Relaxed structures: Ni3CuAl4

One point defect at a time was put into Ni3CuAl4: Al vacancy (next to 4 Cu and 4 Ni); Ni-on-Cu antisite. The perfect cell has 32 atoms. Its lattice was held, and the atoms relaxed.

Ni3CuAl4 (Pmmm), relaxed in r2SCAN+rVV10:
{"group": "Pmmm", "cell": {"a": 2.881, "b": 4.069, "c": 8.137}, "sites": [["Al", "1f", 0.5, 0.5, 0], ["Al", "1h", 0.5, 0.5, 0.5], ["Al", "2s", 0.5, 0, 0.243], ["Cu", "1c", 0, 0, 0.5], ["Ni", "1a", 0, 0, 0], ["Ni", "2r", 0, 0.5, 0.251]]}

A neutral Al vacancy (next to 4 Cu and 4 Ni) in Ni3CuAl4 (Pmmm), 32-atom cell, relaxed in r2SCAN:
{"group": "Fmmm", "cell": {"a": 8.155, "b": 11.55, "c": 16.309}, "sites": [["Al", "4a", 0, 0, 0], ["Al", "8c", 0, 0.25, 0.25], ["Al", "8h", 0, 0.2407, 0], ["Al", "8i", 0, 0, 0.2524], ["Al", "16j", 0.25, 0.25, 0.1253], ["Al", "16n", 0.2479, 0, 0.3707], ["Cu", "16o", 0.2242, 0.1137, 0.5], ["Ni", "16k", 0.25, 0.1268, 0.25], ["Ni", "16m", 0, 0.1231, 0.1275], ["Ni", "16m", 0, 0.1285, 0.377]]}

A neutral Al vacancy (next to 4 Cu and 4 Ni) in Ni3CuAl4 (Pmmm), 32-atom cell, relaxed in PBEsol:
{"group": "Fmmm", "cell": {"a": 8.148, "b": 11.548, "c": 16.299}, "sites": [["Al", "4a", 0, 0, 0], ["Al", "8c", 0, 0.25, 0.25], ["Al", "8h", 0, 0.2395, 0], ["Al", "8i", 0, 0, 0.2527], ["Al", "16j", 0.25, 0.25, 0.1251], ["Al", "16n", 0.2475, 0, 0.3708], ["Cu", "16o", 0.2206, 0.1126, 0.5], ["Ni", "16k", 0.25, 0.1269, 0.25], ["Ni", "16m", 0, 0.1227, 0.1278], ["Ni", "16m", 0, 0.1288, 0.3775]]}

A neutral Al vacancy (next to 4 Cu and 4 Ni) in Ni3CuAl4 (Pmmm), 32-atom cell, relaxed in r2SCAN+rVV10:
{"group": "Fmmm", "cell": {"a": 8.138, "b": 11.523, "c": 16.274}, "sites": [["Al", "4a", 0, 0, 0], ["Al", "8c", 0, 0.25, 0.25], ["Al", "8h", 0, 0.2405, 0], ["Al", "8i", 0, 0, 0.2525], ["Al", "16j", 0.25, 0.25, 0.1252], ["Al", "16n", 0.248, 0, 0.3708], ["Cu", "16o", 0.2236, 0.1135, 0.5], ["Ni", "16k", 0.25, 0.1269, 0.25], ["Ni", "16m", 0, 0.1232, 0.1276], ["Ni", "16m", 0, 0.1282, 0.3773]]}

A neutral Ni-on-Cu antisite in Ni3CuAl4 (Pmmm), 32-atom cell, relaxed in r2SCAN (doubtful: the result may have an error that comes from the set-up or the analysis):
{"group": "Fmmm", "cell": {"a": 8.155, "b": 11.55, "c": 16.309}, "sites": [["Al", "16k", 0.25, 0.1249, 0.25], ["Al", "16m", 0, 0.1237, 0.3731], ["Al", "16m", 0, 0.1249, 0.1285], ["Al", "16o", 0.2462, 0.1237, 0.5], ["Cu", "4a", 0, 0, 0], ["Cu", "8h", 0, 0.248, 0], ["Ni", "4b", 0, 0, 0.5], ["Ni", "8c", 0, 0.25, 0.25], ["Ni", "8i", 0, 0, 0.2504], ["Ni", "16j", 0.25, 0.25, 0.1249], ["Ni", "16n", 0.2497, 0, 0.3753]]}

A neutral Ni-on-Cu antisite in Ni3CuAl4 (Pmmm), 32-atom cell, relaxed in PBEsol (doubtful: the result may have an error that comes from the set-up or the analysis):
{"group": "Fmmm", "cell": {"a": 8.148, "b": 11.548, "c": 16.299}, "sites": [["Al", "16k", 0.25, 0.1249, 0.25], ["Al", "16m", 0, 0.1237, 0.3731], ["Al", "16m", 0, 0.1249, 0.1285], ["Al", "16o", 0.2462, 0.1237, 0.5], ["Cu", "4a", 0, 0, 0], ["Cu", "8h", 0, 0.2479, 0], ["Ni", "4b", 0, 0, 0.5], ["Ni", "8c", 0, 0.25, 0.25], ["Ni", "8i", 0, 0, 0.2504], ["Ni", "16j", 0.25, 0.25, 0.1247], ["Ni", "16n", 0.2498, 0, 0.3754]]}

A neutral Ni-on-Cu antisite in Ni3CuAl4 (Pmmm), 32-atom cell, relaxed in r2SCAN+rVV10 (doubtful: the result may have an error that comes from the set-up or the analysis):
{"group": "Fmmm", "cell": {"a": 8.138, "b": 11.523, "c": 16.274}, "sites": [["Al", "16k", 0.25, 0.1249, 0.25], ["Al", "16m", 0, 0.1237, 0.3732], ["Al", "16m", 0, 0.1249, 0.1284], ["Al", "16o", 0.2463, 0.1237, 0.5], ["Cu", "4a", 0, 0, 0], ["Cu", "8h", 0, 0.248, 0], ["Ni", "4b", 0, 0, 0.5], ["Ni", "8c", 0, 0.25, 0.25], ["Ni", "8i", 0, 0, 0.2503], ["Ni", "16j", 0.25, 0.25, 0.1249], ["Ni", "16n", 0.2497, 0, 0.3753]]}
